Relaxed structures: LuPd3

The amount of Ti in LuPd3 was varied, by putting it in place of one Lu atom in cells of 32 and 16 atoms. In each cell the atoms and the lattice relaxed.

Ti substituting for Lu in LuPd3 (Pm-3m), 12.5% Ti, relaxed in PBEsol:
{"group": "Pm-3m", "cell": {"a": 7.998}, "sites": [["Lu", "1b", 0.5, 0.5, 0.5], ["Lu", "3c", 0, 0.5, 0.5], ["Lu", "3d", 0, 0, 0.5], ["Pd", "12i", 0, 0.2443, 0.2443], ["Pd", "12j", 0.2489, 0.2489, 0.5], ["Ti", "1a", 0, 0, 0]]}

Ti substituting for Lu in LuPd3 (Pm-3m), 25% Ti, relaxed in PBEsol:
{"group": "Im-3m", "cell": {"a": 7.959}, "sites": [["Lu", "6b", 0, 0, 0.5], ["Pd", "24h", 0, 0.2455, 0.2455], ["Ti", "2a", 0, 0, 0]]}
